Rb2SrSn2Se4 (C2/m)

The starting structure is a calculated one from the Alexandria database (agm004559082).

Our DFT code relaxed the cell in HSE06, with our DFT code's soft PAW datasets, plane waves to 420 eV, Gaussian smearing of 0.02 eV. That geometry also served for r2SCAN+D3(BJ)-ATM (our DFT code). A copy was also relaxed with r2SCAN (our DFT code) and the machine-learned potential PET-OMat-S.

Computing times, on virtual CPUs of a shared AMD EPYC server
Method | k-points | One run
HSE06 (our DFT code) | 6×3×6 | 80 s on 6 CPUs
HSE06 (VASP) | 4×2×4 | not given
r2SCAN (our DFT code) | 6×3×6 | 1.9 min on 1 CPU
r2SCAN+D3(BJ)-ATM (our DFT code) | 6×3×6 | 66 s on 1 CPU
rMS-RPBEl (VASP) | 6×3×6 | not given
HISS (our DFT code) | 4×2×4 | 85 s on 2 CPUs
PET-OMat-S | n/a | under 1 s on 1 CPU
One run is the wall time to compute the 9-atom cell from scratch, at fixed geometry with those k-points, plus any analysis of its bands, orbitals and charges, which differs between methods. Semilocal runs correct the energies, forces and stresses of HSE06 (VASP) and HISS (our DFT code) for a coarse k-mesh, and a single run's time leaves them out.

The crystal is monoclinic (C2/m). Its primitive cell in extended XYZ format, in Å:
9
Lattice="0 4.261 0 -4.0965 0 7.8559 9.101 -2.1305 -0.0114" pbc="T T T"
Se 2.402 0 1.919
Se 2.602 2.13 5.926
Se 7.446 0 1.608
Se -2.441 2.13 6.237
Rb -0.092 0 4.283
Rb 5.096 2.13 3.562
Sr 0 0 0
Sn 1.657 0 7.453
Sn 3.347 2.13 0.392

At 0 K, PBEsol in our DFT code finds no imaginary vibration at the zone centre.

Band gap (eV): HSE06 gives 1.18, r2SCAN gives 0.98, r2SCAN+D3(BJ)-ATM gives 0.97
Formation energy (eV/atom): HSE06 gives −1.150, r2SCAN gives −1.232, PET-OMat-S gives −1.073
Volume per atom (Å³): HSE06 gives 33.83, r2SCAN gives 33.37, PET-OMat-S gives 34.66
Bulk modulus (GPa): PET-OMat-S gives 18
Harmonic-mean electron mass (m_e): r2SCAN gives 0.334, r2SCAN+D3(BJ)-ATM gives 0.340
Shear modulus (GPa): PET-OMat-S gives 8
Debye temperature from elasticity (K): PET-OMat-S gives 136
Highest TO phonon at Γ (cm⁻¹): PET-OMat-S gives 192

In HSE06 the gap is indirect.